Relaxed structures: GeBi3SbTe7

In GeBi3SbTe7, every Te atom was replaced by S or Se. Each began in the structure of GeBi3SbTe7, and the atoms and the lattice relaxed within its symmetry.

GeBi3SbS7 (P3m1), relaxed in rev-vdW-DF2 (Quantum ESPRESSO):
{"group": "P3m1", "cell": {"a": 3.982, "c": 21.674}, "sites": [["Bi", "1b", "1/3", "2/3", 0.5857], ["Bi", "1b", "1/3", "2/3", 0.8454], ["Bi", "1c", "2/3", "1/3", 0.4113], ["Ge", "1a", 0, 0, 0.0032], ["S", "1a", 0, 0, 0.2208], ["S", "1a", 0, 0, 0.4984], ["S", "1a", 0, 0, 0.7767], ["S", "1b", "1/3", "2/3", 0.0723], ["S", "1b", "1/3", "2/3", 0.3425], ["S", "1c", "2/3", "1/3", 0.6544], ["S", "1c", "2/3", "1/3", 0.9335], ["Sb", "1c", "2/3", "1/3", 0.1559]]}

GeBi3SbSe7 (P3m1), relaxed in rev-vdW-DF2 (Quantum ESPRESSO):
{"group": "P3m1", "cell": {"a": 4.114, "c": 22.468}, "sites": [["Bi", "1b", "1/3", "2/3", 0.5855], ["Bi", "1b", "1/3", "2/3", 0.8452], ["Bi", "1c", "2/3", "1/3", 0.4115], ["Ge", "1a", 0, 0, 0.0031], ["Sb", "1c", "2/3", "1/3", 0.1561], ["Se", "1a", 0, 0, 0.2238], ["Se", "1a", 0, 0, 0.4983], ["Se", "1a", 0, 0, 0.7741], ["Se", "1b", "1/3", "2/3", 0.0725], ["Se", "1b", "1/3", "2/3", 0.3403], ["Se", "1c", "2/3", "1/3", 0.6566], ["Se", "1c", "2/3", "1/3", 0.9331]]}
